Relaxed structures: LaIr2B2C

In LaIr2B2C, every Ir atom was replaced by Ni, Rh or Au. Each began in the structure of LaIr2B2C, and the atoms and the lattice relaxed within its symmetry.

LaIr2B2C (I4/mmm), relaxed in vdW-DF3-opt1 (Quantum ESPRESSO):
{"group": "I4/mmm", "cell": {"a": 3.87, "c": 10.436}, "sites": [["B", "4e", 0, 0, 0.3552], ["C", "2b", 0, 0, 0.5], ["Ir", "4d", 0, 0.5, 0.25], ["La", "2a", 0, 0, 0]]}

LaIr2B2C (I4/mmm), relaxed in LDA (VASP):
{"group": "I4/mmm", "cell": {"a": 3.836, "c": 10.396}, "sites": [["B", "4e", 0, 0, 0.3554], ["C", "2b", 0, 0, 0.5], ["Ir", "4d", 0, 0.5, 0.25], ["La", "2a", 0, 0, 0]]}

LaIr2B2C (I4/mmm), relaxed in r2SCAN+rVV10 (our DFT code):
{"group": "I4/mmm", "cell": {"a": 3.865, "c": 10.468}, "sites": [["B", "4e", 0, 0, 0.3553], ["C", "2b", 0, 0, 0.5], ["Ir", "4d", 0, 0.5, 0.25], ["La", "2a", 0, 0, 0]]}

LaIr2B2C (I4/mmm), relaxed in HSE06 (our DFT code):
{"group": "I4/mmm", "cell": {"a": 3.883, "c": 10.324}, "sites": [["B", "4e", 0, 0, 0.3533], ["C", "2b", 0, 0, 0.5], ["Ir", "4d", 0, 0.5, 0.25], ["La", "2a", 0, 0, 0]]}

LaNi2B2C (I4/mmm), relaxed in LDA (VASP):
{"group": "I4/mmm", "cell": {"a": 3.73, "c": 9.593}, "sites": [["B", "4e", 0, 0, 0.3454], ["C", "2b", 0, 0, 0.5], ["La", "2a", 0, 0, 0], ["Ni", "4d", 0, 0.5, 0.25]]}

LaNi2B2C (I4/mmm), relaxed in r2SCAN+rVV10 (our DFT code):
{"group": "I4/mmm", "cell": {"a": 3.77, "c": 9.746}, "sites": [["B", "4e", 0, 0, 0.347], ["C", "2b", 0, 0, 0.5], ["La", "2a", 0, 0, 0], ["Ni", "4d", 0, 0.5, 0.25]]}

LaNi2B2C (I4/mmm), relaxed in HSE06 (our DFT code):
{"group": "I4/mmm", "cell": {"a": 3.806, "c": 9.534}, "sites": [["B", "4e", 0, 0, 0.3443], ["C", "2b", 0, 0, 0.5], ["La", "2a", 0, 0, 0], ["Ni", "4d", 0, 0.5, 0.25]]}

LaRh2B2C (I4/mmm), relaxed in LDA (VASP):
{"group": "I4/mmm", "cell": {"a": 3.829, "c": 10.201}, "sites": [["B", "4e", 0, 0, 0.3537], ["C", "2b", 0, 0, 0.5], ["La", "2a", 0, 0, 0], ["Rh", "4d", 0, 0.5, 0.25]]}

LaRh2B2C (I4/mmm), relaxed in r2SCAN+rVV10 (our DFT code):
{"group": "I4/mmm", "cell": {"a": 3.874, "c": 10.287}, "sites": [["B", "4e", 0, 0, 0.3543], ["C", "2b", 0, 0, 0.5], ["La", "2a", 0, 0, 0], ["Rh", "4d", 0, 0.5, 0.25]]}

LaRh2B2C (I4/mmm), relaxed in HSE06 (our DFT code):
{"group": "I4/mmm", "cell": {"a": 3.886, "c": 10.156}, "sites": [["B", "4e", 0, 0, 0.3525], ["C", "2b", 0, 0, 0.5], ["La", "2a", 0, 0, 0], ["Rh", "4d", 0, 0.5, 0.25]]}

LaAu2B2C (I4/mmm), unstable to distortion according to a learned potential, relaxed in PBEsol (our DFT code):
{"group": "I4/mmm", "cell": {"a": 3.902, "c": 11.194}, "sites": [["Au", "4d", 0, 0.5, 0.25], ["B", "4e", 0, 0, 0.3699], ["C", "2b", 0, 0, 0.5], ["La", "2a", 0, 0, 0]]}

LaAu2B2C (I4/mmm), unstable to distortion according to a learned potential, relaxed in vdW-DF3-opt1 (Quantum ESPRESSO):
{"group": "I4/mmm", "cell": {"a": 3.927, "c": 11.206}, "sites": [["Au", "4d", 0, 0.5, 0.25], ["B", "4e", 0, 0, 0.3704], ["C", "2b", 0, 0, 0.5], ["La", "2a", 0, 0, 0]]}

LaAu2B2C (I4/mmm), unstable to distortion according to a learned potential, relaxed in LDA (VASP):
{"group": "I4/mmm", "cell": {"a": 3.879, "c": 11.127}, "sites": [["Au", "4d", 0, 0.5, 0.25], ["B", "4e", 0, 0, 0.3699], ["C", "2b", 0, 0, 0.5], ["La", "2a", 0, 0, 0]]}

LaAu2B2C (I4/mmm), unstable to distortion according to a learned potential, relaxed in r2SCAN+rVV10 (our DFT code):
{"group": "I4/mmm", "cell": {"a": 3.927, "c": 11.24}, "sites": [["Au", "4d", 0, 0.5, 0.25], ["B", "4e", 0, 0, 0.3708], ["C", "2b", 0, 0, 0.5], ["La", "2a", 0, 0, 0]]}

LaAu2B2C (I4/mmm), unstable to distortion according to a learned potential, relaxed in HSE06 (our DFT code):
{"group": "I4/mmm", "cell": {"a": 3.935, "c": 11.253}, "sites": [["Au", "4d", 0, 0.5, 0.25], ["B", "4e", 0, 0, 0.3714], ["C", "2b", 0, 0, 0.5], ["La", "2a", 0, 0, 0]]}

LaNi2B2C (I4/mmm), held on the lattice of LaIr2B2C, relaxed in r2SCAN (our DFT code):
{"group": "I4/mmm", "cell": {"a": 3.875, "c": 10.491}, "sites": [["B", "4e", 0, 0, 0.3549], ["C", "2b", 0, 0, 0.5], ["La", "2a", 0, 0, 0], ["Ni", "4d", 0, 0.5, 0.25]]}

LaNi2B2C (I4/mmm), held on the lattice of LaIr2B2C, relaxed in PBEsol (our DFT code):
{"group": "I4/mmm", "cell": {"a": 3.847, "c": 10.449}, "sites": [["B", "4e", 0, 0, 0.354], ["C", "2b", 0, 0, 0.5], ["La", "2a", 0, 0, 0], ["Ni", "4d", 0, 0.5, 0.25]]}

LaNi2B2C (I4/mmm), held on the lattice of LaIr2B2C, relaxed in LDA (VASP):
{"group": "I4/mmm", "cell": {"a": 3.836, "c": 10.397}, "sites": [["B", "4e", 0, 0, 0.3537], ["C", "2b", 0, 0, 0.5], ["La", "2a", 0, 0, 0], ["Ni", "4d", 0, 0.5, 0.25]]}

LaNi2B2C (I4/mmm), held on the lattice of LaIr2B2C, relaxed in r2SCAN+rVV10 (our DFT code):
{"group": "I4/mmm", "cell": {"a": 3.865, "c": 10.468}, "sites": [["B", "4e", 0, 0, 0.3545], ["C", "2b", 0, 0, 0.5], ["La", "2a", 0, 0, 0], ["Ni", "4d", 0, 0.5, 0.25]]}

LaNi2B2C (I4/mmm), held on the lattice of LaIr2B2C, relaxed in HSE06 (our DFT code):
{"group": "I4/mmm", "cell": {"a": 3.883, "c": 10.323}, "sites": [["B", "4e", 0, 0, 0.3532], ["C", "2b", 0, 0, 0.5], ["La", "2a", 0, 0, 0], ["Ni", "4d", 0, 0.5, 0.25]]}
